Relaxed structures: Nb3CrN4

Hydrostatic pressure was applied to Nb3CrN4. The atoms and the lattice relaxed at each pressure.

Nb3CrN4 (Imm2), at 3 GPa, relaxed in PBEsol:
{"group": "Imm2", "cell": {"a": 2.88, "b": 11.126, "c": 4.958}, "sites": [["Cr", "2b", 0, 0.5, 0.6681], ["N", "4d", 0, 0.1194, 0.3288], ["N", "4d", 0, 0.3778, 0.3365], ["Nb", "2a", 0, 0, 0.666], ["Nb", "4d", 0, 0.2523, 0.6676]]}

Nb3CrN4 (Imm2), at 6 GPa, relaxed in PBEsol:
{"group": "Imm2", "cell": {"a": 2.871, "b": 11.101, "c": 4.943}, "sites": [["Cr", "2b", 0, 0.5, 0.668], ["N", "4d", 0, 0.1193, 0.3286], ["N", "4d", 0, 0.3778, 0.3368], ["Nb", "2a", 0, 0, 0.6661], ["Nb", "4d", 0, 0.2523, 0.6676]]}

Nb3CrN4 (Imm2), at 12 GPa, relaxed in PBEsol:
{"group": "Imm2", "cell": {"a": 2.854, "b": 11.054, "c": 4.914}, "sites": [["Cr", "2b", 0, 0.5, 0.6677], ["N", "4d", 0, 0.1191, 0.3281], ["N", "4d", 0, 0.3779, 0.3373], ["Nb", "2a", 0, 0, 0.6662], ["Nb", "4d", 0, 0.2522, 0.6677]]}
